Computed properties of RhCo3Ni2 (Amm2)

This crystal was built from RhCo3Cu2 (Amm2; itself made from Co by substitution) by replacing Cu by Ni.

Structure relaxed by r2SCAN in the program VASP. Relaxed separately: PBEsol (VASP) and the machine-learned potential MACE-MPA-0.

Computing times, on virtual CPUs of a shared Intel Xeon server
Method | k-points | One run
r2SCAN (VASP) | 9×10×10 | 4.4 min on 16 CPUs
PBEsol (VASP) | 9×10×10 | 2.5 min on 6 CPUs
MACE-MPA-0 | n/a | under 1 s on 1 CPU
One run is the wall time to compute the 6-atom cell from scratch, at fixed geometry with those k-points, plus any analysis of its bands, orbitals and charges, which differs between methods.

r2SCAN tends to overstate a metal's moments. The density of states is a broadened average over interpolated bands, and can be 20% or more from the value at the Fermi level itself. Bulk RhCo3Ni2 was computed with parallel spins. At its relaxed geometry under PBEsol, one antiparallel start ends about 150 meV per magnetic atom higher, and no other order was tried.

Formation energy (eV/atom): r2SCAN gives −0.021, PBEsol gives 0.016, MACE-MPA-0 gives 0.025
Spin moment per atom (μB): r2SCAN gives 1.32, PBEsol gives 1.21
Volume per atom (Å³): r2SCAN gives 11.30, PBEsol gives 11.04, MACE-MPA-0 gives 11.58
Bulk modulus (GPa): MACE-MPA-0 gives 212
Density of states at E_F (states/eV per atom): r2SCAN gives 0.69, PBEsol gives 0.92

It has no band gap in r2SCAN, and the states at the Fermi level are mainly Co d and Ni d.

At 0 K, MACE-MPA-0 finds no imaginary vibration in a supercell of 48 atoms.

The crystal is orthorhombic, Amm2 (No. 38), with a = 4.060 Å, b = 7.635 Å, c = 4.374 Å. Its sites are Co 4d (0, 0.332, 0.331), 2b (1/2, 0, 0.682); Ni 4e (1/2, 0.172, 0.163); Rh 2a (0, 0, 0.328).